Crystal record: Ir3Zn (Cmmm)

The starting structure is a calculated one from the Alexandria database (agm003164751).

Structure relaxed by r2SCAN in our DFT code. Relaxed separately: the hybrid HSE06 (our DFT code).

Computing times, on virtual CPUs of a shared AMD EPYC server
Method | k-points | One run
r2SCAN (our DFT code) | 8×8×13 | 55 s on 1 CPU
mBEEF (VASP) | 8×8×13 | not given
r2SCAN+SOC (our DFT code) | 8×8×13 | 1.8 min on 1 CPU
HSE06 (our DFT code) | 7×7×11 | 46 s on 4 CPUs
HSE12 (our DFT code) | 7×7×11 | 49 s on 4 CPUs
One run is the wall time to compute the 4-atom cell from scratch, at fixed geometry with those k-points, plus any analysis of its bands, orbitals and charges, which differs between methods.

The plasma energy is the unscreened one, from the bands' slopes on the Fermi surface, which was sampled on a fine grid of its own, and not on the k-mesh. It is not the plasmon's energy, which is shifted by transitions between bands. Among metals that have been measured, Drude fits to optical data mostly come within 10% of such values for simple and noble metals. They are up to about 40% lower for transition metals and their compounds, and lower still for strongly correlated ones. The mean over directions is a root mean square. Spin-orbit coupling can matter with Ir: in tests on metals with 5d elements, it lowered the plasma energy by 5% typically and 17% at most. The resistivity is only the part that phonons cause in a perfect, ordered crystal, by the Boltzmann equation with harmonic phonons and no thermal expansion. In tests, half of 74 compounds measured 1.1 to 2 times r2SCAN's value, or 1.2 to 2.1 times PBEsol's, in part from their defects. A quarter measured more, carbides often several times as much, and a few about a third less than was computed. Spin-orbit coupling is left out, and can matter with Ir: in tests with Ta, W, Re, Ir and Pt, leaving it out put the resistivity 4 to 36% low. The mean over directions is the inverse of the mean conductivity, and is near a polycrystal's value. HSE06 tends to make a metal's bands too wide and its moments too large, so a GGA is often nearer to measurement.

{"space_group": "Cmmm (No. 65)", "abc_angstrom": [5.396, 7.676, 2.713], "angles": [90, 90, 90], "sites": [["Zn", "2b", 0, 0.5, 0], ["Ir", "2a", 0, 0, 0], ["Ir", "4f", 0.25, 0.25, 0.5]]}

Property | r2SCAN | HSE06
Formation energy (eV/atom) | −0.053 | −0.078
Volume per atom (Å³) | 14.05 | 13.93
Resistivity from phonons at 300 K (mean over directions), in μΩ cm | 15.7 | n/a
Drude plasma energy (mean over directions), in eV | 7.26 | n/a

It has no band gap in r2SCAN, and the states at the Fermi level are mainly Ir d. It has none in HSE06 or HSE12 either.

At 0 K, r2SCAN finds no imaginary vibration in a supercell of 180 atoms.